Relaxed structures: KAuCdS2

Films of KAuCdS2 with (010) faces were cut to different thicknesses. Each has the bulk's composition, and bare surfaces. Indices refer to the conventional cell of the ordered crystal (P2/c). The in-plane lattice was held at the bulk's, and all atoms relaxed.

KAuCdS2 (P2/c), relaxed in HSE06 (our DFT code):
{"group": "P2/c", "cell": {"a": 6.988, "b": 5.585, "c": 7.157, "beta": 103.96}, "sites": [["Au", "2b", 0.5, 0.5, 0], ["Cd", "2f", 0.5, 0.0106, 0.25], ["K", "2e", 0, 0.2964, 0.75], ["S", "4g", 0.2695, 0.1952, 0.4511]]}

KAuCdS2 (P2/c), relaxed in r2SCAN+rVV10 (our DFT code):
{"group": "P2/c", "cell": {"a": 6.941, "b": 5.311, "c": 7.098, "beta": 104.9}, "sites": [["Au", "2b", 0.5, 0.5, 0], ["Cd", "2f", 0.5, 0.0154, 0.25], ["K", "2e", 0, 0.3028, 0.75], ["S", "4g", 0.2563, 0.1919, 0.4467]]}

KAuCdS2 (P2/c), relaxed in vdW-DF-C09 (SIESTA):
{"group": "P2/c", "cell": {"a": 6.849, "b": 5.347, "c": 7.018, "beta": 104.93}, "sites": [["Au", "2b", 0.5, 0.5, 0], ["Cd", "2f", 0.5, 0.0068, 0.25], ["K", "2e", 0, 0.3063, 0.75], ["S", "4g", 0.249, 0.1909, 0.4406]]}

The (010) surface of KAuCdS2 (P2/c), 5.3 Å film, relaxed in HSE06 (our DFT code):
10
Lattice="7.1557 0.0486 0 -1.7322 6.7713 0 0 0 18.1868" pbc="T T F"
Cd 0.923 3.398 6.831
S 2.676 1.888 7.321
S -0.831 4.908 7.321
K 5.367 0.036 8.234
Au -0.866 3.386 9.093
Au 2.712 3.41 9.093
K 1.789 0.012 9.952
S 6.254 1.912 10.865
S 2.747 4.932 10.865
Cd 4.501 3.422 11.355

The (010) surface of KAuCdS2 (P2/c), 5.3 Å film, relaxed in PBEsol (our DFT code):
10
Lattice="7.0827 0.0004 0 -1.7596 6.7003 0 0 0 18.1868" pbc="T T F"
Cd 0.891 3.35 6.893
S 2.622 1.817 7.344
S -0.84 4.884 7.344
K 5.312 0 8.209
Au -0.88 3.35 9.093
Au 2.662 3.35 9.093
K 1.771 0 9.977
S 6.163 1.817 10.843
S 2.701 4.884 10.843
Cd 4.432 3.35 11.294

The (010) surface of KAuCdS2 (P2/c), 5.3 Å film, relaxed in r2SCAN (our DFT code):
10
Lattice="7.153 0.0081 0 -1.7699 6.7726 0 0 0 18.1868" pbc="T T F"
Cd 0.903 3.388 6.877
S 2.651 1.852 7.332
S -0.845 4.925 7.332
K 5.365 0.006 8.207
Au -0.885 3.386 9.093
Au 2.692 3.39 9.093
K 1.788 0.002 9.979
S 6.228 1.856 10.855
S 2.732 4.929 10.855
Cd 4.48 3.392 11.309

The (010) surface of KAuCdS2 (P2/c), 5.3 Å film, relaxed in r2SCAN+rVV10 (our DFT code):
10
Lattice="7.0952 -0.0113 0 -1.7738 6.7106 0 0 0 18.1868" pbc="T T F"
Cd 0.887 3.352 6.879
S 2.631 1.813 7.332
S -0.857 4.892 7.332
K 5.321 -0.008 8.195
Au 2.661 3.35 9.093
Au -0.887 3.355 9.093
K 1.774 -0.003 9.992
S 6.178 1.807 10.854
S 2.691 4.887 10.854
Cd 4.435 3.347 11.308

The (010) surface of KAuCdS2 (P2/c), 5.3 Å film, relaxed in vdW-DF-C09 (SIESTA):
10
Lattice="7.0177 -0.0126 0 -1.7556 6.6215 0 0 0 18.1868" pbc="T T F"
Cd 0.877 3.308 6.799
S 2.616 1.752 7.303
S -0.863 4.863 7.303
K 5.263 -0.009 8.194
Au -0.878 3.311 9.093
Au 2.631 3.304 9.093
K 1.754 -0.003 9.993
S 6.125 1.746 10.884
S 2.646 4.857 10.884
Cd 4.385 3.301 11.388

The (010) surface of KAuCdS2 (P2/c), 10.7 Å film, relaxed in HSE06 (our DFT code):
20
Lattice="7.1557 0.0486 0 -1.7322 6.7713 0 0 0 23.527" pbc="T T F"
Cd 0.923 3.398 6.925
S 2.726 1.877 7.233
S -0.88 4.919 7.233
K 5.367 0.036 8.003
Au 2.947 3.397 8.972
Au 6.054 3.447 8.972
K 1.789 0.012 10.031
S 6.265 1.873 10.679
S 2.736 4.971 10.679
Cd 0.923 3.398 11.67
Cd 4.501 3.422 11.857
S 2.687 1.849 12.848
S -0.842 4.947 12.848
K 5.367 0.036 13.496
Au -0.63 3.373 14.555
Au 2.476 3.422 14.555
K 1.789 0.012 15.524
S 6.303 1.901 16.294
S 2.698 4.943 16.294
Cd 4.501 3.422 16.602

The (010) surface of KAuCdS2 (P2/c), 10.7 Å film, relaxed in PBEsol (our DFT code):
20
Lattice="7.0827 0.0004 0 -1.7596 6.7003 0 0 0 23.527" pbc="T T F"
Cd 0.891 3.35 7.184
S 2.685 1.81 7.392
S -0.903 4.89 7.392
K 5.312 0 8.093
Au 2.96 3.346 9.102
Au 5.905 3.355 9.102
K 1.771 0 10.086
S 6.173 1.739 10.751
S 2.692 4.962 10.751
Cd 0.891 3.35 11.636
Cd 4.432 3.35 11.891
S 2.631 1.739 12.776
S -0.85 4.962 12.776
K 5.312 0 13.441
Au -0.582 3.346 14.425
Au 2.363 3.355 14.425
K 1.771 0 15.434
S 6.226 1.811 16.135
S 2.638 4.89 16.135
Cd 4.432 3.35 16.343

The (010) surface of KAuCdS2 (P2/c), 10.7 Å film, relaxed in r2SCAN (our DFT code):
20
Lattice="7.153 0.0081 0 -1.7699 6.7726 0 0 0 23.527" pbc="T T F"
Cd 0.903 3.388 7.095
S 2.709 1.843 7.337
S -0.902 4.933 7.337
K 5.365 0.006 8.06
Au 2.959 3.388 9.057
Au 6.001 3.397 9.057
K 1.788 0.002 10.076
S 6.239 1.783 10.729
S 2.721 5.002 10.729
Cd 0.903 3.388 11.646
Cd 4.48 3.392 11.881
S 2.663 1.779 12.798
S -0.856 4.998 12.798
K 5.365 0.006 13.451
Au -0.618 3.384 14.47
Au 2.424 3.393 14.47
K 1.788 0.002 15.467
S 6.285 1.847 16.19
S 2.675 4.937 16.19
Cd 4.48 3.392 16.432

The (010) surface of KAuCdS2 (P2/c), 10.7 Å film, relaxed in r2SCAN+rVV10 (our DFT code):
20
Lattice="7.0952 -0.0113 0 -1.7738 6.7106 0 0 0 23.527" pbc="T T F"
Cd 0.887 3.352 7.152
S 2.683 1.798 7.385
S -0.909 4.907 7.385
K 5.321 -0.008 8.08
Au 2.936 3.345 9.102
Au 5.933 3.348 9.102
K 1.774 -0.003 10.089
S 6.178 1.712 10.75
S 2.691 4.981 10.75
Cd 0.887 3.352 11.635
Cd 4.435 3.347 11.892
S 2.63 1.718 12.777
S -0.856 4.987 12.777
K 5.321 -0.008 13.438
Au -0.611 3.351 14.425
Au 2.385 3.354 14.425
K 1.774 -0.003 15.447
S 6.231 1.792 16.142
S 2.638 4.901 16.142
Cd 4.435 3.347 16.375

The (010) surface of KAuCdS2 (P2/c), 10.7 Å film, relaxed in vdW-DF-C09 (SIESTA):
20
Lattice="7.0177 -0.0126 0 -1.7556 6.6215 0 0 0 23.527" pbc="T T F"
Cd 0.877 3.308 7.092
S 2.652 1.721 7.364
S -0.899 4.894 7.364
K 5.263 -0.009 8.063
Au 2.916 3.271 9.125
Au 5.854 3.332 9.125
K 1.754 -0.003 10.062
S 6.087 1.637 10.756
S 2.684 4.966 10.756
Cd 0.877 3.308 11.592
Cd 4.385 3.301 11.935
S 2.578 1.643 12.771
S -0.825 4.972 12.771
K 5.263 -0.009 13.465
Au -0.592 3.277 14.402
Au 2.346 3.338 14.402
K 1.754 -0.003 15.464
S 6.161 1.715 16.163
S 2.61 4.888 16.163
Cd 4.385 3.301 16.435

The (010) surface of KAuCdS2 (P2/c), 16.0 Å film, relaxed in HSE06 (our DFT code):
30
Lattice="7.1557 0.0486 0 -1.7322 6.7713 0 0 0 28.8673" pbc="T T F"
Cd 0.923 3.398 6.79
S 2.73 1.882 7.101
S -0.885 4.913 7.101
K 5.367 0.036 7.886
Au 2.937 3.398 8.845
Au 6.064 3.446 8.845
K 1.789 0.012 9.891
S 6.296 1.879 10.554
S 2.705 4.965 10.554
Cd 0.923 3.398 11.643
Cd 4.501 3.422 11.674
S 2.728 1.841 12.734
S -0.882 4.954 12.734
K 5.367 0.036 13.284
Au -0.866 3.386 14.434
Au 2.712 3.41 14.434
K 1.789 0.012 15.584
S 6.306 1.866 16.133
S 2.695 4.979 16.133
Cd 0.923 3.398 17.193
Cd 4.501 3.422 17.224
S 2.718 1.854 18.313
S -0.873 4.941 18.313
K 5.367 0.036 18.977
Au -0.641 3.374 20.023
Au 2.487 3.422 20.023
K 1.789 0.012 20.982
S 6.308 1.906 21.766
S 2.693 4.938 21.766
Cd 4.501 3.422 22.078

The (010) surface of KAuCdS2 (P2/c), 16.0 Å film, relaxed in PBEsol (our DFT code):
30
Lattice="7.0827 0.0004 0 -1.7596 6.7003 0 0 0 28.8673" pbc="T T F"
Cd 0.891 3.35 7.165
S 2.688 1.812 7.372
S -0.907 4.888 7.372
K 5.312 0 8.095
Au 2.953 3.342 9.087
Au 5.912 3.359 9.087
K 1.771 0 10.079
S 6.209 1.755 10.742
S 2.656 4.946 10.742
Cd 0.891 3.35 11.764
Cd 4.432 3.35 11.816
S 2.67 1.731 12.795
S -0.888 4.97 12.795
K 5.312 0 13.355
Au -0.88 3.35 14.434
Au 2.662 3.35 14.434
K 1.771 0 15.513
S 6.211 1.731 16.072
S 2.653 4.97 16.072
Cd 0.891 3.35 17.052
Cd 4.432 3.35 17.103
S 2.667 1.755 18.125
S -0.886 4.946 18.125
K 5.312 0 18.789
Au -0.589 3.342 19.78
Au 2.37 3.359 19.78
K 1.771 0 20.772
S 6.23 1.813 21.495
S 2.635 4.888 21.495
Cd 4.432 3.35 21.703

The (010) surface of KAuCdS2 (P2/c), 16.0 Å film, relaxed in r2SCAN (our DFT code):
30
Lattice="7.153 0.0081 0 -1.7699 6.7726 0 0 0 28.8673" pbc="T T F"
Cd 0.903 3.388 7.045
S 2.712 1.846 7.29
S -0.905 4.931 7.29
K 5.365 0.006 8.03
Au 2.949 3.386 9.014
Au 6.011 3.399 9.014
K 1.788 0.002 10.032
S 6.275 1.793 10.69
S 2.685 4.991 10.69
Cd 0.903 3.388 11.731
Cd 4.48 3.392 11.769
S 2.705 1.77 12.778
S -0.898 5.007 12.778
K 5.365 0.006 13.345
Au -0.885 3.386 14.434
Au 2.692 3.39 14.434
K 1.788 0.002 15.522
S 6.281 1.774 16.09
S 2.678 5.011 16.09
Cd 0.903 3.388 17.099
Cd 4.48 3.392 17.136
S 2.698 1.789 18.177
S -0.892 4.987 18.177
K 5.365 0.006 18.835
Au -0.628 3.382 19.853
Au 2.434 3.395 19.853
K 1.788 0.002 20.838
S 6.288 1.85 21.578
S 2.671 4.935 21.578
Cd 4.48 3.392 21.823

The (010) surface of KAuCdS2 (P2/c), 16.0 Å film, relaxed in r2SCAN+rVV10 (our DFT code):
30
Lattice="7.0952 -0.0113 0 -1.7738 6.7106 0 0 0 28.8673" pbc="T T F"
Cd 0.887 3.352 7.141
S 2.686 1.799 7.378
S -0.912 4.905 7.378
K 5.321 -0.008 8.094
Au 2.925 3.341 9.1
Au 5.944 3.352 9.1
K 1.774 -0.003 10.097
S 6.216 1.727 10.752
S 2.653 4.967 10.752
Cd 4.435 3.347 11.816
Cd 0.887 3.352 11.774
S 2.671 1.708 12.801
S -0.897 4.997 12.801
K 5.321 -0.008 13.368
Au 2.661 3.35 14.434
Au -0.887 3.355 14.434
K 1.774 -0.003 15.499
S 6.218 1.702 16.066
S 2.651 4.992 16.066
Cd 4.435 3.347 17.093
Cd 0.887 3.352 17.051
S 2.668 1.732 18.116
S -0.894 4.973 18.116
K 5.321 -0.008 18.771
Au -0.622 3.347 19.768
Au 2.396 3.358 19.768
K 1.774 -0.003 20.773
S 6.233 1.794 21.489
S 2.636 4.9 21.489
Cd 4.435 3.347 21.726

The (010) surface of KAuCdS2 (P2/c), 16.0 Å film, relaxed in vdW-DF-C09 (SIESTA):
30
Lattice="7.0177 -0.0126 0 -1.7556 6.6215 0 0 0 28.8673" pbc="T T F"
Cd 0.877 3.308 7.057
S 2.653 1.72 7.338
S -0.899 4.895 7.338
K 5.263 -0.009 8.062
Au 2.903 3.267 9.101
Au 5.868 3.335 9.101
K 1.754 -0.003 10.05
S 6.126 1.652 10.737
S 2.645 4.95 10.737
Cd 0.877 3.308 11.717
Cd 4.385 3.301 11.836
S 2.616 1.636 12.784
S -0.862 4.98 12.784
K 5.263 -0.009 13.382
Au -0.878 3.311 14.434
Au 2.631 3.304 14.434
K 1.754 -0.003 15.485
S 6.124 1.629 16.084
S 2.646 4.973 16.084
Cd 0.877 3.308 17.031
Cd 4.385 3.301 17.15
S 2.617 1.658 18.13
S -0.864 4.957 18.13
K 5.263 -0.009 18.817
Au -0.606 3.273 19.767
Au 2.359 3.342 19.767
K 1.754 -0.003 20.805
S 6.161 1.714 21.529
S 2.609 4.889 21.529
Cd 4.385 3.301 21.81

The (010) surface of KAuCdS2 (P2/c), 21.4 Å film, relaxed in HSE06 (our DFT code):
40
Lattice="7.1557 0.0486 0 -1.7322 6.7713 0 0 0 34.2075" pbc="T T F"
Cd 0.923 3.398 6.666
S 2.73 1.882 6.978
S -0.884 4.913 6.978
K 5.367 0.036 7.76
Au 2.937 3.399 8.722
Au 6.064 3.446 8.722
K 1.789 0.012 9.767
S 6.295 1.878 10.431
S 2.706 4.966 10.431
Cd 0.923 3.398 11.514
Cd 4.501 3.422 11.554
S 2.729 1.841 12.609
S -0.883 4.955 12.609
K 5.367 0.036 13.166
Au -0.844 3.388 14.309
Au 2.689 3.408 14.309
K 1.789 0.012 15.453
S 6.34 1.873 16.011
S 2.662 4.972 16.011
Cd 4.501 3.422 17.035
Cd 0.923 3.398 17.172
S 2.762 1.848 18.196
S -0.916 4.947 18.196
K 5.367 0.036 18.755
Au 2.734 3.412 19.898
Au 6.267 3.432 19.898
K 1.789 0.012 21.042
S 6.307 1.865 21.598
S 2.695 4.979 21.598
Cd 0.923 3.398 22.654
Cd 4.501 3.422 22.694
S 2.717 1.854 23.777
S -0.872 4.942 23.777
K 5.367 0.036 24.441
Au -0.641 3.374 25.486
Au 2.486 3.421 25.486
K 1.789 0.012 26.447
S 6.308 1.907 27.229
S 2.693 4.938 27.229
Cd 4.501 3.422 27.541

The (010) surface of KAuCdS2 (P2/c), 21.4 Å film, relaxed in PBEsol (our DFT code):
40
Lattice="7.0827 0.0004 0 -1.7596 6.7003 0 0 0 34.2075" pbc="T T F"
Cd 0.891 3.35 7.172
S 2.688 1.813 7.378
S -0.907 4.888 7.378
K 5.312 0 8.098
Au 2.954 3.343 9.093
Au 5.91 3.358 9.093
K 1.771 0 10.076
S 6.206 1.753 10.747
S 2.659 4.948 10.747
Cd 0.891 3.35 11.751
Cd 4.432 3.35 11.829
S 2.669 1.726 12.79
S -0.888 4.975 12.79
K 5.312 0 13.368
Au 2.613 3.344 14.427
Au -0.831 3.356 14.427
K 1.771 0 15.513
S 6.26 1.747 16.073
S 2.605 4.954 16.073
Cd 4.432 3.35 17.002
Cd 0.891 3.35 17.206
S 2.718 1.747 18.134
S -0.937 4.953 18.134
K 5.312 0 18.695
Au 6.154 3.344 19.78
Au 2.71 3.357 19.78
K 1.771 0 20.84
S 6.211 1.726 21.418
S 2.654 4.975 21.418
Cd 0.891 3.35 22.379
Cd 4.432 3.35 22.456
S 2.664 1.753 23.461
S -0.883 4.948 23.461
K 5.312 0 24.131
Au -0.587 3.343 25.115
Au 2.369 3.357 25.115
K 1.771 0 26.109
S 6.23 1.813 26.829
S 2.635 4.888 26.829
Cd 4.432 3.35 27.036

The (010) surface of KAuCdS2 (P2/c), 21.4 Å film, relaxed in r2SCAN (our DFT code):
40
Lattice="7.153 0.0081 0 -1.7699 6.7726 0 0 0 34.2075" pbc="T T F"
Cd 0.903 3.388 7.014
S 2.713 1.847 7.259
S -0.906 4.93 7.259
K 5.365 0.006 7.997
Au 2.95 3.387 8.983
Au 6.01 3.398 8.983
K 1.788 0.002 9.999
S 6.273 1.792 10.659
S 2.687 4.992 10.659
Cd 0.903 3.388 11.688
Cd 4.48 3.392 11.744
S 2.705 1.767 12.74
S -0.898 5.01 12.74
K 5.365 0.006 13.319
Au -0.851 3.391 14.396
Au 2.658 3.386 14.396
K 1.788 0.002 15.49
S 6.325 1.786 16.057
S 2.634 4.999 16.057
Cd 4.48 3.392 17.007
Cd 0.903 3.388 17.201
S 2.749 1.782 18.151
S -0.942 4.995 18.151
K 5.365 0.006 18.718
Au 2.725 3.395 19.811
Au 6.234 3.39 19.811
K 1.788 0.002 20.889
S 6.281 1.771 21.467
S 2.678 5.014 21.467
Cd 0.903 3.388 22.464
Cd 4.48 3.392 22.519
S 2.697 1.788 23.549
S -0.89 4.988 23.549
K 5.365 0.006 24.208
Au -0.627 3.383 25.224
Au 2.433 3.394 25.224
K 1.788 0.002 26.211
S 6.289 1.851 26.949
S 2.67 4.934 26.949
Cd 4.48 3.392 27.193

The (010) surface of KAuCdS2 (P2/c), 21.4 Å film, relaxed in r2SCAN+rVV10 (our DFT code):
40
Lattice="7.0952 -0.0113 0 -1.7738 6.7106 0 0 0 34.2075" pbc="T T F"
Cd 0.887 3.352 7.162
S 2.686 1.8 7.398
S -0.912 4.905 7.398
K 5.321 -0.008 8.112
Au 2.927 3.342 9.119
Au 5.942 3.351 9.119
K 1.774 -0.003 10.107
S 6.213 1.724 10.77
S 2.656 4.969 10.77
Cd 4.435 3.347 11.844
Cd 0.887 3.352 11.774
S 2.671 1.702 12.81
S -0.897 5.003 12.81
K 5.321 -0.008 13.4
Au 2.617 3.344 14.441
Au -0.843 3.361 14.441
K 1.774 -0.003 15.504
S 6.267 1.716 16.078
S 2.602 4.978 16.078
Cd 4.435 3.347 16.996
Cd 0.887 3.352 17.212
S 2.72 1.721 18.129
S -0.946 4.984 18.129
K 5.321 -0.008 18.704
Au 6.165 3.338 19.767
Au 2.704 3.355 19.767
K 1.774 -0.003 20.808
S 6.218 1.697 21.398
S 2.651 4.997 21.398
Cd 4.435 3.347 22.434
Cd 0.887 3.352 22.363
S 2.665 1.73 23.437
S -0.891 4.975 23.437
K 5.321 -0.008 24.101
Au -0.62 3.348 25.089
Au 2.394 3.357 25.089
K 1.774 -0.003 26.095
S 6.233 1.794 26.809
S 2.636 4.9 26.809
Cd 4.435 3.347 27.045

The (010) surface of KAuCdS2 (P2/c), 21.4 Å film, relaxed in vdW-DF-C09 (SIESTA):
40
Lattice="7.0177 -0.0126 0 -1.7556 6.6215 0 0 0 34.2075" pbc="T T F"
Cd 0.877 3.308 7.062
S 2.653 1.721 7.34
S -0.9 4.895 7.34
K 5.263 -0.009 8.055
Au 2.907 3.268 9.102
Au 5.864 3.334 9.102
K 1.754 -0.003 10.05
S 6.118 1.649 10.738
S 2.653 4.954 10.738
Cd 0.877 3.308 11.685
Cd 4.385 3.301 11.858
S 2.611 1.634 12.777
S -0.858 4.981 12.777
K 5.263 -0.009 13.397
Au -0.798 3.312 14.425
Au 2.552 3.303 14.425
K 1.754 -0.003 15.479
S 6.177 1.64 16.081
S 2.594 4.962 16.081
Cd 4.385 3.301 17.017
Cd 0.877 3.308 17.191
S 2.668 1.647 18.127
S -0.915 4.969 18.127
K 5.263 -0.009 18.728
Au 2.71 3.306 19.783
Au 6.06 3.297 19.783
K 1.754 -0.003 20.811
S 6.12 1.628 21.431
S 2.651 4.975 21.431
Cd 0.877 3.308 22.35
Cd 4.385 3.301 22.523
S 2.609 1.655 23.47
S -0.856 4.96 23.47
K 5.263 -0.009 24.157
Au -0.602 3.275 25.106
Au 2.355 3.341 25.106
K 1.754 -0.003 26.153
S 6.162 1.714 26.868
S 2.609 4.888 26.868
Cd 4.385 3.301 27.146
